Relaxed structures: InNbS4

Hydrostatic pressure was applied to InNbS4. The atoms and the lattice relaxed at each pressure.

InNbS4 (R-3m), at 5 GPa, relaxed in PBEsol (VASP):
{"group": "R-3m", "cell": {"a": 4.252, "c": 21.526}, "sites": [["In", "3b", 0, 0, 0.5], ["Nb", "3a", 0, 0, 0], ["S", "6c", 0, 0, 0.1143], ["S", "6c", 0, 0, 0.3132]]}

InNbS4 (R-3m), at 10 GPa, relaxed in PBEsol (VASP):
{"group": "R-3m", "cell": {"a": 4.214, "c": 20.943}, "sites": [["In", "3b", 0, 0, 0.5], ["Nb", "3a", 0, 0, 0], ["S", "6c", 0, 0, 0.1159], ["S", "6c", 0, 0, 0.3114]]}

InNbS4 (R-3m), at 20 GPa, relaxed in PBEsol (VASP):
{"group": "R-3m", "cell": {"a": 4.494, "c": 15.95}, "sites": [["In", "3b", 0, 0, 0.5], ["Nb", "3a", 0, 0, 0], ["S", "6c", 0, 0, 0.1456], ["S", "6c", 0, 0, 0.3354]]}
